Relaxed structures: NbW

In NbW, a fraction x of the Nb atoms was replaced by Ta. Every composition used one cell of 12 atoms with 6 of these sites, and the atoms and the lattice relaxed.

NbW (Pm), relaxed in PBE (Quantum ESPRESSO):
{"group": "Pm", "cell": {"a": 3.225, "b": 4.579, "c": 7.074, "beta": 103.12}, "sites": [["Nb", "1a", 0.6665, 0, 0.3331], ["Nb", "1b", 0.1698, 0.5, 0.3395], ["Nb", "1b", 0.4973, 0.5, 0.9948], ["W", "1a", 0.3362, 0, 0.6722], ["W", "1a", 0.9965, 0, 0.9933], ["W", "1b", 0.8336, 0.5, 0.6672]]}

Ta2NbW3 (Pm), relaxed in PBE (Quantum ESPRESSO):
{"group": "Pm", "cell": {"a": 3.225, "b": 4.606, "c": 7.05, "beta": 103.14}, "sites": [["Nb", "1b", 0.1704, 0.5, 0.3409], ["Ta", "1a", 0.6657, 0, 0.3317], ["Ta", "1b", 0.4979, 0.5, 0.9957], ["W", "1a", 0.3368, 0, 0.6733], ["W", "1a", 0.9965, 0, 0.9931], ["W", "1b", 0.8327, 0.5, 0.6653]]}

TaW (Pm), relaxed in PBE (Quantum ESPRESSO):
{"group": "Pm", "cell": {"a": 3.231, "b": 4.619, "c": 7.034, "beta": 103.2}, "sites": [["Ta", "1a", 0.6655, 0, 0.3314], ["Ta", "1b", 0.1706, 0.5, 0.3413], ["Ta", "1b", 0.4976, 0.5, 0.9948], ["W", "1a", 0.3361, 0, 0.672], ["W", "1a", 0.9973, 0, 0.9944], ["W", "1b", 0.833, 0.5, 0.6661]]}
